Relaxed structures: Ag2NiSn

One point defect at a time was put into Ag2NiSn: Ag vacancy (13-fold site); Ag-on-Sn antisite. The perfect cell has 32 atoms. Its lattice was held, and the atoms relaxed.

A neutral Ag vacancy (13-fold site) in Ag2NiSn (P4/nmm), 32-atom cell, relaxed in PBEsol:
{"group": "I4mm", "cell": {"a": 8.31, "c": 14.961}, "sites": [["Ag", "2a", 0, 0, 0.7557], ["Ag", "4b", 0, 0.5, 0.2616], ["Ag", "8c", 0.248, 0.248, 0.9908], ["Ag", "8d", 0, 0.2473, 0.1284], ["Ag", "8d", 0, 0.2541, 0.6245], ["Ni", "8d", 0, 0.2406, 0.3752], ["Ni", "8d", 0, 0.244, 0.8727], ["Sn", "2a", 0, 0, 0.4843], ["Sn", "2a", 0, 0, 0.9836], ["Sn", "4b", 0, 0.5, 0.4736], ["Sn", "8c", 0.2445, 0.2445, 0.27]]}

A neutral Ag-on-Sn antisite in Ag2NiSn (P4/nmm), 32-atom cell, relaxed in PBEsol:
{"group": "I4mm", "cell": {"a": 8.31, "c": 14.961}, "sites": [["Ag", "2a", 0, 0, 0.0112], ["Ag", "2a", 0, 0, 0.2375], ["Ag", "2a", 0, 0, 0.744], ["Ag", "4b", 0, 0.5, 0.2399], ["Ag", "8c", 0.2467, 0.2467, 0.0101], ["Ag", "8d", 0, 0.25, 0.3747], ["Ag", "8d", 0, 0.2509, 0.8765], ["Ni", "8d", 0, 0.246, 0.6247], ["Ni", "8d", 0, 0.2481, 0.1254], ["Sn", "2a", 0, 0, 0.5175], ["Sn", "4b", 0, 0.5, 0.0226], ["Sn", "8c", 0.2498, 0.2498, 0.7297]]}
